Relaxed structures: AlCu

Films of AlCu with (11-20) faces were cut to different thicknesses. Each has the bulk's composition, and bare surfaces. Indices refer to the conventional cell of the ordered crystal (R-3m). On the cubic axes of the simpler crystal in which Al and Cu aren't told apart, (11-20) is of the type {110}. The in-plane lattice was held at the bulk's, and all atoms relaxed.

The (11-20) surface of AlCu (R-3m), 4.1 Å film, relaxed in PBEsol (GPAW):
6
Lattice="4.3765 0.0008 0 -1.7358 4.446 0 0 0 15.7556" pbc="T T F"
Al 2.188 0 6.441
Cu -0.868 2.223 6.628
Cu 0 0 7.878
Al 1.32 2.223 7.878
Cu -0.868 2.223 9.127
Al 2.188 0 9.315

The (11-20) surface of AlCu (R-3m), 8.3 Å film, relaxed in PBEsol (GPAW):
12
Lattice="4.3765 0.0008 0 -1.7358 4.446 0 0 0 19.8889" pbc="T T F"
Al 2.188 0 6.422
Cu -0.868 2.223 6.696
Cu 0 0 7.821
Al 1.32 2.223 7.802
Al 2.188 0 9.242
Cu -0.868 2.223 9.28
Cu 0 0 10.609
Al 1.32 2.223 10.647
Al 2.188 0 12.087
Cu -0.868 2.223 12.068
Cu 0 0 13.193
Al 1.32 2.223 13.467
